Tetragonal Nb4CrFe3 from first principles

This crystal was derived from Ti4CrNi3 (P4/mmm) by replacing Ni by Fe, then replacing Ti by Nb.

PBEsol: plane-wave DFT (GPAW), gave the structure
PET-OMat-S: machine-learned potential, relaxed for itself
r2SCAN: meta-GGA DFT (VASP), relaxed for itself

Computing times, on virtual CPUs of a shared Intel Xeon server
Method | k-points | One run
PBEsol (GPAW) | 13×13×3 | 2.6 min on 8 CPUs
r2SCAN-L (VASP) | 13×13×3 | not given
r2SCAN (VASP) | 13×13×3 | not given
PET-OMat-S | n/a | under 1 s on 1 CPU
One run is the wall time to compute the 8-atom cell from scratch, at fixed geometry with those k-points, plus any analysis of its bands, orbitals and charges, which differs between methods.

The density of states is a broadened average over interpolated bands, and can be 20% or more from the value at the Fermi level itself. The spins were started parallel, and another order may lie lower.

{"space_group": "P4/mmm (No. 123)", "abc_angstrom": [3.04, 3.04, 12.124], "angles": [90, 90, 90], "sites": [["Nb", "2g", 0, 0, 0.1243], ["Nb", "2g", 0, 0, 0.375], ["Cr", "1c", 0.5, 0.5, 0], ["Fe", "1d", 0.5, 0.5, 0.5], ["Fe", "2h", 0.5, 0.5, 0.2513]]}

Property | Method and value
Formation energy (eV/atom) | PET-OMat-S gives −0.014
Spin moment per atom (μB) | PBEsol gives 0.27, r2SCAN gives 0.51
Volume per atom (Å³) | PBEsol gives 14.00, PET-OMat-S gives 14.59
Bulk modulus (GPa) | PET-OMat-S gives 189
Density of states at E_F (states/eV per atom) | PBEsol gives 0.85, r2SCAN gives 0.78

It has no band gap in PBEsol, and the states at the Fermi level are mainly Fe d and Nb d.

At 0 K, PET-OMat-S finds no imaginary vibration in a supercell of 32 atoms.